Relaxed structures: MnS2

Superlattices of MnS2 and MnSe2 were built with (0001) interfaces. Each has n planes of S and then n of Se, and n was varied. Each stands free: its atoms and lattice relaxed, so the two kinds of layer share one in-plane lattice. The two pure crystals are given unstrained, in the same structure.

MnS2 (P-3m1), spin-polarized, relaxed in r2SCAN+rVV10 (VASP):
{"group": "P-3m1", "cell": {"a": 3.359, "c": 5.607}, "sites": [["Mn", "1a", 0, 0, 0], ["S", "2d", "1/3", "2/3", 0.2328]]}

MnSeS (P3m1), 1 + 1 superlattice, spin-polarized, relaxed in r2SCAN+rVV10 (VASP):
{"group": "P3m1", "cell": {"a": 3.468, "c": 5.606}, "sites": [["Mn", "1a", 0, 0, 0.9877], ["S", "1c", "2/3", "1/3", 0.7661], ["Se", "1b", "1/3", "2/3", 0.2462]]}

MnSeS (P3m1), 1 + 1 superlattice, spin-polarized, relaxed in rev-vdW-DF2 (VASP):
{"group": "P3m1", "cell": {"a": 3.375, "c": 5.614}, "sites": [["Mn", "1a", 0, 0, 0.9855], ["S", "1c", "2/3", "1/3", 0.7616], ["Se", "1b", "1/3", "2/3", 0.253]]}

MnSeS (P3m1), 1 + 1 superlattice, spin-polarized, relaxed in LDA (GPAW):
{"group": "P3m1", "cell": {"a": 3.249, "c": 5.39}, "sites": [["Mn", "1a", 0, 0, 0.9835], ["S", "1c", "2/3", "1/3", 0.7524], ["Se", "1b", "1/3", "2/3", 0.2641]]}

MnSeS (P-3m1), 2 + 2 superlattice, spin-polarized, relaxed in rev-vdW-DF2 (VASP):
{"group": "P-3m1", "cell": {"a": 3.354, "c": 11.441}, "sites": [["Mn", "2c", 0, 0, 0.2728], ["S", "2d", "1/3", "2/3", 0.3828], ["Se", "2d", "1/3", "2/3", 0.8601]]}

MnSeS (P3m1), 3 + 3 superlattice, spin-polarized, relaxed in r2SCAN+rVV10 (VASP):
{"group": "P3m1", "cell": {"a": 3.454, "c": 17.047}, "sites": [["Mn", "1a", 0, 0, 0.3394], ["Mn", "1a", 0, 0, 0.6713], ["Mn", "1a", 0, 0, 0.9851], ["S", "1b", "1/3", "2/3", 0.7459], ["S", "1c", "2/3", "1/3", 0.5967], ["S", "1c", "2/3", "1/3", 0.9122], ["Se", "1b", "1/3", "2/3", 0.0708], ["Se", "1b", "1/3", "2/3", 0.4242], ["Se", "1c", "2/3", "1/3", 0.2544]]}

MnSeS (P3m1), 3 + 3 superlattice, spin-polarized, relaxed in rev-vdW-DF2 (VASP):
{"group": "P3m1", "cell": {"a": 3.364, "c": 17.051}, "sites": [["Mn", "1a", 0, 0, 0.3416], ["Mn", "1a", 0, 0, 0.6737], ["Mn", "1a", 0, 0, 0.98], ["S", "1b", "1/3", "2/3", 0.7494], ["S", "1c", "2/3", "1/3", 0.5976], ["S", "1c", "2/3", "1/3", 0.9064], ["Se", "1b", "1/3", "2/3", 0.0689], ["Se", "1b", "1/3", "2/3", 0.4282], ["Se", "1c", "2/3", "1/3", 0.2543]]}

MnSeS (P-3m1), 4 + 4 superlattice, spin-polarized, relaxed in r2SCAN+rVV10 (VASP):
{"group": "P-3m1", "cell": {"a": 3.455, "c": 22.742}, "sites": [["Mn", "1a", 0, 0, 0], ["Mn", "1b", 0, 0, 0.5], ["Mn", "2c", 0, 0, 0.2661], ["S", "2d", "1/3", "2/3", 0.3207], ["S", "2d", "1/3", "2/3", 0.5557], ["Se", "2d", "1/3", "2/3", 0.0638], ["Se", "2d", "1/3", "2/3", 0.7982]]}

MnSeS (P-3m1), 4 + 4 superlattice, spin-polarized, relaxed in rev-vdW-DF2 (VASP):
{"group": "P-3m1", "cell": {"a": 3.361, "c": 22.814}, "sites": [["Mn", "1a", 0, 0, 0], ["Mn", "1b", 0, 0, 0.5], ["Mn", "2c", 0, 0, 0.2708], ["S", "2d", "1/3", "2/3", 0.3258], ["S", "2d", "1/3", "2/3", 0.5567], ["Se", "2d", "1/3", "2/3", 0.0651], ["Se", "2d", "1/3", "2/3", 0.7958]]}

MnSe2 (P-3m1), spin-polarized, relaxed in r2SCAN+rVV10 (VASP):
{"group": "P-3m1", "cell": {"a": 3.577, "c": 5.655}, "sites": [["Mn", "1a", 0, 0, 0], ["Se", "2d", "1/3", "2/3", 0.2456]]}
